Relaxed structures: InGa4As2Sb3

In InGa4As2Sb3, one Sb atom in 15 (next to 4 Ga) was replaced by Sn or Te. All runs used one cell of 50 atoms, in which the atoms and the lattice relaxed.

InGa4As2Sb3 (I-4m2), relaxed in PBEsol:
{"group": "I-4m2", "cell": {"a": 4.244, "c": 30.284}, "sites": [["As", "4f", 0, 0.5, 0.1542], ["Ga", "4e", 0, 0, 0.1988], ["Ga", "4e", 0, 0, 0.3904], ["In", "2a", 0, 0, 0], ["Sb", "2d", 0, 0.5, 0.75], ["Sb", "4f", 0, 0.5, 0.5586]]}

InGa4As2Sb3 (I-4m2), relaxed in r2SCAN+D3(BJ):
{"group": "I-4m2", "cell": {"a": 4.234, "c": 30.175}, "sites": [["As", "4f", 0, 0.5, 0.1543], ["Ga", "4e", 0, 0, 0.1989], ["Ga", "4e", 0, 0, 0.3904], ["In", "2a", 0, 0, 0], ["Sb", "2d", 0, 0.5, 0.75], ["Sb", "4f", 0, 0.5, 0.5587]]}

InGa4As2Sb3 (I-4m2), relaxed in HSE06:
{"group": "I-4m2", "cell": {"a": 4.265, "c": 30.34}, "sites": [["As", "4f", 0, 0.5, 0.1541], ["Ga", "4e", 0, 0, 0.1988], ["Ga", "4e", 0, 0, 0.3907], ["In", "2a", 0, 0, 0], ["Sb", "2d", 0, 0.5, 0.75], ["Sb", "4f", 0, 0.5, 0.5583]]}

Sn substituting for Sb (next to 4 Ga) in InGa4As2Sb3 (I-4m2), 1 in 15, relaxed in r2SCAN:
50
Lattice="-8.5101 4.2546 0 -4.255 -8.5091 0 -2.1275 6.3819 15.1818" pbc="T T T"
In -8.505 -4.261 0.003
In -4.26 0.006 0.003
In 0 0 0
Sb -4.26 -6.377 1.778
Sb -8.513 -2.131 1.782
Sb -4.252 -2.124 1.782
Sb -8.505 2.123 1.778
Sb -4.255 2.127 1.795
Ga -10.645 -2.127 3.328
Ga -6.383 -2.127 3.327
Ga -10.63 2.127 3.328
Ga -6.387 2.128 3.344
Ga -2.123 2.126 3.344
As -6.383 -4.244 4.685
As -10.638 0 4.686
As -6.382 -0.01 4.685
As -2.128 -0.012 4.687
As -6.382 4.266 4.687
Ga -4.258 -4.267 6.043
Ga -8.507 0.013 6.043
Ga -8.51 4.255 6.038
Ga -4.255 0.038 6.061
Ga -4.255 4.216 6.061
Sb -8.504 -2.126 7.576
Sb -4.261 -2.129 7.576
Sb -8.511 2.134 7.605
Sn -4.255 2.127 7.591
Sb -8.509 6.375 7.605
Ga -6.383 -2.127 9.144
Ga -10.65 2.131 9.139
Ga -6.344 2.128 9.12
Ga -2.166 2.127 9.12
Ga -6.37 6.379 9.139
As -10.638 0 10.496
As -6.394 0.001 10.495
As -10.627 4.256 10.497
As -6.393 4.254 10.497
As -2.116 4.254 10.495
Ga -4.256 -0.004 11.838
Ga -4.254 4.259 11.838
Ga -12.765 0.008 11.854
Ga -8.51 -0.007 11.854
Ga -8.51 4.255 11.855
Sb -12.76 2.133 13.404
Sb -8.507 2.124 13.4
Sb -4.255 2.127 13.387
Sb -8.514 6.385 13.4
Sb -4.26 6.377 13.404
In -6.377 2.132 15.178
In -10.644 6.377 15.178

Sn substituting for Sb (next to 4 Ga) in InGa4As2Sb3 (I-4m2), 1 in 15, relaxed in PBEsol:
50
Lattice="-8.4805 4.2397 0 -4.2402 -8.4794 0 -2.1201 6.3595 15.1259" pbc="T T T"
In -8.475 -4.246 0.003
In -4.246 0.007 0.003
In 0 0 0
Sb -4.247 -6.354 1.768
Sb -8.484 -2.124 1.772
Sb -4.237 -2.116 1.772
Sb -8.474 2.115 1.768
Sb -4.24 2.12 1.787
Ga -10.609 -2.119 3.314
Ga -6.36 -2.12 3.313
Ga -10.592 2.119 3.314
Ga -6.365 2.121 3.332
Ga -2.116 2.119 3.332
As -6.363 -4.229 4.667
As -10.601 0 4.668
As -6.358 -0.01 4.667
As -2.122 -0.012 4.669
As -6.359 4.252 4.669
Ga -4.243 -4.254 6.019
Ga -8.477 0.015 6.019
Ga -4.24 0.038 6.036
Ga -8.48 4.24 6.014
Ga -4.24 4.202 6.036
Sb -8.473 -2.119 7.547
Sb -4.247 -2.121 7.547
Sb -8.482 2.127 7.579
Sn -4.24 2.12 7.563
Sb -8.479 6.353 7.579
Ga -6.36 -2.12 9.112
Ga -10.615 2.123 9.107
Ga -6.323 2.12 9.09
Ga -2.158 2.12 9.09
Ga -6.346 6.356 9.107
As -10.601 0 10.458
As -6.373 0.002 10.457
As -10.59 4.242 10.459
As -6.371 4.237 10.459
As -2.108 4.238 10.457
Ga -12.72 0.008 11.812
Ga -8.481 -0.008 11.812
Ga -4.242 -0.004 11.794
Ga -8.48 4.24 11.813
Ga -4.239 4.244 11.794
Sb -4.24 2.12 13.34
Sb -12.716 2.126 13.358
Sb -8.476 2.117 13.354
Sb -8.485 6.363 13.354
Sb -4.245 6.353 13.358
In -6.354 2.125 15.122
In -10.607 6.354 15.122

Sn substituting for Sb (next to 4 Ga) in InGa4As2Sb3 (I-4m2), 1 in 15, relaxed in r2SCAN+D3(BJ):
50
Lattice="-8.4655 4.2314 0 -4.2327 -8.4627 0 -2.1164 6.347 15.1066" pbc="T T T"
In -8.461 -4.238 0.003
In -4.237 0.006 0.003
In 0 0 -0.001
Sb -4.238 -6.342 1.771
Sb -8.469 -2.119 1.775
Sb -4.23 -2.112 1.775
Sb -8.46 2.111 1.771
Sb -4.233 2.116 1.789
Ga -10.59 -2.115 3.314
Ga -6.349 -2.116 3.312
Ga -10.574 2.115 3.314
Ga -6.353 2.117 3.331
Ga -2.112 2.115 3.331
As -6.35 -4.221 4.663
As -10.582 0 4.665
As -6.348 -0.01 4.663
As -2.117 -0.012 4.665
As -6.348 4.243 4.665
Ga -4.236 -4.244 6.013
Ga -8.462 0.013 6.013
Ga -4.233 0.038 6.03
Ga -8.465 4.231 6.008
Ga -4.233 4.193 6.03
Sb -8.459 -2.115 7.539
Sb -4.239 -2.116 7.539
Sb -8.467 2.122 7.569
Sn -4.233 2.116 7.554
Sb -8.464 6.341 7.569
Ga -6.349 -2.116 9.099
Ga -10.595 2.119 9.094
Ga -6.311 2.116 9.076
Ga -2.154 2.116 9.076
Ga -6.336 6.344 9.094
As -10.582 0 10.442
As -6.361 0.001 10.442
As -10.572 4.233 10.444
As -6.359 4.23 10.444
As -2.104 4.23 10.442
Ga -12.698 0.008 11.792
Ga -8.466 -0.008 11.792
Ga -4.234 -0.004 11.776
Ga -8.465 4.231 11.794
Ga -4.232 4.235 11.776
Sb -12.693 2.121 13.336
Sb -8.462 2.112 13.332
Sb -4.233 2.116 13.318
Sb -4.238 6.341 13.336
Sb -8.469 6.35 13.332
In -6.343 2.12 15.102
In -10.588 6.342 15.102

Sn substituting for Sb (next to 4 Ga) in InGa4As2Sb3 (I-4m2), 1 in 15, relaxed in HSE06:
50
Lattice="-8.5231 4.2601 0 -4.2616 -8.5203 0 -2.1308 6.3902 15.2077" pbc="T T T"
In -8.52 -4.265 0.003
In -4.265 0.005 0.003
In 0 0 -0.001
Sb -4.267 -6.386 1.774
Sb -8.527 -2.133 1.777
Sb -4.258 -2.128 1.777
Sb -8.518 2.125 1.774
Sb -4.262 2.13 1.79
Ga -10.662 -2.13 3.33
Ga -6.392 -2.13 3.327
Ga -10.646 2.13 3.33
Ga -6.396 2.131 3.345
Ga -2.127 2.129 3.345
As -6.392 -4.25 4.688
As -10.654 0 4.691
As -6.392 -0.01 4.688
As -2.131 -0.011 4.69
As -6.392 4.272 4.69
Ga -8.523 4.26 6.048
Ga -4.265 -4.274 6.053
Ga -8.52 0.013 6.053
Ga -4.262 0.036 6.07
Ga -4.261 4.224 6.07
Sb -8.516 -2.127 7.59
Sb -4.268 -2.133 7.59
Sb -8.526 2.137 7.618
Sn -4.262 2.13 7.604
Sb -8.52 6.383 7.618
Ga -6.356 2.131 9.137
Ga -2.167 2.129 9.137
Ga -6.392 -2.13 9.16
Ga -10.668 2.133 9.155
Ga -6.379 6.387 9.155
As -10.654 0 10.518
As -6.404 0 10.518
As -10.644 4.26 10.52
As -6.403 4.26 10.52
As -2.119 4.26 10.518
Ga -12.785 0.008 11.877
Ga -8.523 -0.008 11.877
Ga -4.263 -0.004 11.862
Ga -8.523 4.26 11.88
Ga -4.26 4.264 11.862
Sb -12.78 2.136 13.434
Sb -8.521 2.126 13.431
Sb -4.262 2.13 13.419
Sb -8.526 6.394 13.431
Sb -4.266 6.385 13.434
In -6.387 2.134 15.203
In -10.659 6.387 15.203

Te substituting for Sb (next to 4 Ga) in InGa4As2Sb3 (I-4m2), 1 in 15, relaxed in r2SCAN:
50
Lattice="-8.5393 4.2717 0 -4.2696 -8.5432 0 -2.1349 6.4075 15.1993" pbc="T T T"
In -4.273 -4.274 0.002
In -8.536 0.003 0.002
In 0 0 0
Sb -4.266 -6.41 1.783
Sb -8.539 -2.133 1.782
Sb -4.27 -2.138 1.782
Sb -8.543 2.138 1.783
Sb -4.27 2.136 1.773
Ga -10.671 -2.13 3.33
Ga -6.404 -2.136 3.325
Ga -10.677 2.13 3.33
Ga -6.402 2.135 3.316
Ga -2.137 2.137 3.316
As -6.394 -4.279 4.681
As -10.674 0 4.688
As -6.415 0.007 4.681
As -2.125 0.008 4.679
As -6.414 4.264 4.679
Ga -4.265 -4.257 6.037
Ga -8.54 -4.198 5.979
Ga -4.269 -0.074 5.979
Ga -8.544 -0.014 6.037
Ga -8.539 4.272 6.042
Sb -8.546 -2.135 7.617
Sb -4.263 -2.136 7.617
Sb -8.54 2.129 7.582
Te -4.27 2.136 7.599
Sb -8.539 6.414 7.582
Ga -6.404 -2.136 9.158
Ga -10.66 2.131 9.163
Ga -6.478 2.136 9.221
Ga -10.601 6.408 9.221
Ga -6.419 6.413 9.163
As -10.674 0 10.51
As -6.396 -0.01 10.52
As -10.681 4.261 10.518
As -6.397 4.282 10.518
As -2.143 4.281 10.52
Ga -12.803 -0.003 11.87
Ga -8.545 0.003 11.87
Ga -4.269 0.002 11.884
Ga -8.539 4.272 11.875
Ga -4.27 4.27 11.884
Sb -12.811 2.132 13.416
Sb -8.542 2.136 13.417
Sb -4.27 2.136 13.425
Sb -8.537 6.407 13.417
Sb -4.267 6.411 13.416
In -10.677 2.14 15.198
In -6.402 6.404 15.198

Te substituting for Sb (next to 4 Ga) in InGa4As2Sb3 (I-4m2), 1 in 15, relaxed in PBEsol:
50
Lattice="-8.511 4.256 0 -4.2555 -8.5121 0 -2.1277 6.384 15.1435" pbc="T T T"
In -4.259 -4.259 0.002
In -8.507 0.003 0.002
In 0 0 0
Sb -4.25 -6.387 1.773
Sb -8.51 -2.126 1.773
Sb -4.256 -2.13 1.773
Sb -8.516 2.131 1.773
Sb -4.255 2.128 1.763
Ga -10.635 -2.123 3.317
Ga -6.383 -2.128 3.314
Ga -10.643 2.123 3.317
Ga -6.382 2.127 3.301
Ga -2.129 2.129 3.301
As -6.372 -4.264 4.662
As -10.639 0 4.669
As -6.395 0.008 4.662
As -2.117 0.009 4.659
As -6.394 4.247 4.659
Ga -8.511 -4.186 5.959
Ga -4.25 -4.239 6.012
Ga -4.255 -0.07 5.959
Ga -8.516 -0.017 6.012
Ga -8.511 4.256 6.017
Sb -8.519 -2.128 7.591
Sb -4.248 -2.128 7.591
Sb -8.511 2.12 7.552
Te -4.255 2.128 7.572
Sb -8.511 6.392 7.552
Ga -6.383 -2.128 9.127
Ga -10.622 2.123 9.131
Ga -6.4 6.389 9.131
Ga -6.453 2.128 9.185
Ga -10.569 6.384 9.185
As -10.639 0 10.474
As -6.374 -0.01 10.484
As -10.646 4.245 10.482
As -6.375 4.268 10.482
As -2.137 4.266 10.484
Ga -12.762 -0.004 11.827
Ga -8.516 0.004 11.827
Ga -4.254 0.002 11.843
Ga -8.511 4.256 11.83
Ga -4.257 4.254 11.843
Sb -12.769 2.123 13.37
Sb -8.513 2.129 13.371
Sb -4.255 2.128 13.38
Sb -8.509 6.383 13.371
Sb -4.253 6.389 13.37
In -10.641 2.132 15.141
In -6.381 6.38 15.141
